Relaxed structures: Ge3Si8C

One point defect at a time was put into Ge3Si8C: Ge vacancy (next to 1 C); Ge vacancy (next to 2 Ge and 2 Si). The perfect cell has 36 atoms. Its lattice was held, and the atoms relaxed.

Ge3Si8C (Cm), relaxed in PBEsol:
{"group": "Cm", "cell": {"a": 8.808, "b": 3.761, "c": 14.949, "beta": 106.94}, "sites": [["C", "2a", 0.4824, 0, 0.6611], ["Ge", "2a", 0.2433, 0.5, 0.4668], ["Ge", "2a", 0.3737, 0, 0.7673], ["Ge", "2a", 0.4492, 0.5, 0.8698], ["Si", "2a", 0.0043, 0.5, 0.3388], ["Si", "2a", 0.0726, 0, 0.1211], ["Si", "2a", 0.0966, 0, 0.6608], ["Si", "2a", 0.1191, 0.5, 0.2151], ["Si", "2a", 0.1881, 0, 0.9977], ["Si", "2a", 0.2788, 0, 0.5652], ["Si", "2a", 0.3357, 0.5, 0.9972], ["Si", "2a", 0.3563, 0.5, 0.339]]}

A neutral Ge vacancy (next to 1 C) in Ge3Si8C (Cm), 36-atom cell, relaxed in r2SCAN (doubtful: the result may have an error that comes from the set-up or the analysis):
35
Lattice="4.4429 5.6472 0.0057 -4.4429 5.6472 -0.0057 -4.4258 0 14.2564" pbc="T T T"
Si 1.579 3.835 0.072
Si -1.622 7.516 0.112
Si 1.567 7.584 0.074
Si -1.557 3.853 0.215
Si -2.996 5.663 0.15
Ge -4.716 5.671 1.917
Ge 0.013 7.082 1.854
Ge 0.269 4.432 2.038
Ge 0.033 9.151 3.297
Ge -0.018 2.113 3.391
Si 1.655 4.688 4.3
C -1.485 9.012 4.782
C -1.207 2.599 4.86
Si -2.475 3.95 4.87
Si -2.502 7.327 4.882
C -1.725 5.656 5.07
Si -0.094 5.529 5.943
Si -4.573 3.713 6.149
Si -4.542 7.647 6.193
Ge -4.674 5.658 7.534
Ge 0.05 7.418 7.487
Ge 0.031 3.828 7.639
Si -3.001 5.666 9.337
Si -1.574 7.483 9.337
Si -2.906 1.926 9.378
Si -1.612 3.831 9.394
Si -2.865 9.397 9.441
Si -6.071 5.674 9.493
Si -4.478 1.925 11.158
Si -4.459 5.677 11.224
Si -4.486 9.412 11.165
Si 0.077 5.666 12.482
Si -4.496 3.783 12.6
Si -4.488 7.574 12.579
Si -1.549 5.709 14.148

A neutral Ge vacancy (next to 1 C) in Ge3Si8C (Cm), 36-atom cell, relaxed in PBEsol (doubtful: the result may have an error that comes from the set-up or the analysis):
35
Lattice="4.4042 5.642 0.0076 -4.4042 5.642 -0.0076 -4.3813 0 14.2925" pbc="T T T"
Si 1.551 3.815 0.076
Si -1.614 7.489 0.142
Si 1.535 7.575 0.096
Si -1.547 3.849 0.24
Si -3.013 5.647 0.197
Ge 0.01 7.039 1.901
Ge -4.759 5.658 1.969
Ge 0.259 4.414 2.054
Ge 0.04 9.128 3.31
Ge -0.02 2.136 3.387
Si 1.681 4.708 4.264
C -1.459 9.004 4.784
C -1.183 2.627 4.877
Si -2.444 3.973 4.884
Si -2.468 7.337 4.883
C -1.691 5.67 5.061
Si -0.044 5.516 5.906
Si -4.536 3.716 6.156
Si -4.489 7.644 6.2
Ge -4.654 5.659 7.544
Ge 0.072 7.393 7.476
Ge 0.06 3.845 7.641
Si -1.539 7.462 9.341
Si -2.878 1.938 9.393
Si -1.578 3.841 9.406
Si -2.989 5.662 9.351
Si -6.014 5.675 9.534
Si -2.827 9.379 9.469
Si -4.439 1.92 11.187
Si -4.445 9.393 11.201
Si -4.408 5.67 11.268
Si 0.106 5.655 12.512
Si -4.476 3.771 12.632
Si -4.457 7.561 12.625
Si -1.537 5.698 14.173

A neutral Ge vacancy (next to 2 Ge and 2 Si) in Ge3Si8C (Cm), 36-atom cell, relaxed in r2SCAN:
35
Lattice="4.4429 5.6472 0.0057 -4.4429 5.6472 -0.0057 -4.4258 0 14.2564" pbc="T T T"
Si -3.293 5.647 0.003
Si 3.095 5.647 0.025
Si -1.777 3.839 0.088
Si 1.581 3.831 0.111
Si -1.777 7.455 0.088
Si 1.581 7.464 0.111
Ge -0.112 3.65 1.856
Ge -0.112 7.645 1.856
Ge 0.036 1.513 3.304
Ge 0.078 5.647 3.325
Ge 0.036 9.782 3.304
C -1.375 1.803 4.832
Si -2.403 3.827 4.792
C -1.348 5.647 4.844
Si -2.403 7.468 4.792
C -1.375 9.491 4.832
Si 2.026 5.647 4.862
Si -4.426 3.789 6.174
Si 0.02 5.647 6.215
Si -4.426 7.506 6.174
Ge -0.066 3.754 7.586
Ge -4.488 5.647 7.635
Ge -0.066 7.54 7.586
Si -2.953 1.893 9.398
Si -1.629 3.744 9.404
Si -6.092 5.647 9.447
Si -1.629 7.551 9.404
Si -2.953 9.402 9.398
Si -2.917 5.647 9.455
Si -4.514 1.987 11.16
Si -4.51 5.647 11.205
Si -4.514 9.308 11.16
Si -0.088 5.647 12.304
Si -4.513 3.825 12.633
Si -4.513 7.469 12.633

A neutral Ge vacancy (next to 2 Ge and 2 Si) in Ge3Si8C (Cm), 36-atom cell, relaxed in PBEsol:
35
Lattice="4.4042 5.642 0.0076 -4.4042 5.642 -0.0076 -4.3813 0 14.2925" pbc="T T T"
Si -3.281 5.642 0.048
Si -1.768 3.841 0.098
Si 1.555 3.829 0.13
Si 3.062 5.642 0.072
Si -1.768 7.443 0.098
Si 1.555 7.455 0.13
Ge -0.126 3.63 1.882
Ge -0.126 7.654 1.882
Ge 0.047 1.48 3.299
Ge 0.091 5.642 3.335
Ge 0.047 9.804 3.299
C -1.361 1.804 4.826
Si -2.343 3.815 4.783
C -1.33 5.642 4.847
Si -2.343 7.47 4.783
C -1.361 9.48 4.826
Si 2.039 5.642 4.871
Si -4.372 3.786 6.156
Si 0.027 5.642 6.22
Si -4.372 7.498 6.156
Ge -0.072 3.744 7.587
Ge -4.446 5.642 7.626
Ge -0.072 7.541 7.587
Si -2.939 1.888 9.418
Si -1.608 3.737 9.433
Si -1.608 7.547 9.433
Si -2.939 9.396 9.418
Si -6.032 5.642 9.463
Si -2.893 5.642 9.47
Si -4.475 1.986 11.207
Si -4.47 5.642 11.235
Si -4.475 9.298 11.207
Si -0.093 5.642 12.36
Si -4.471 3.827 12.673
Si -4.471 7.457 12.673
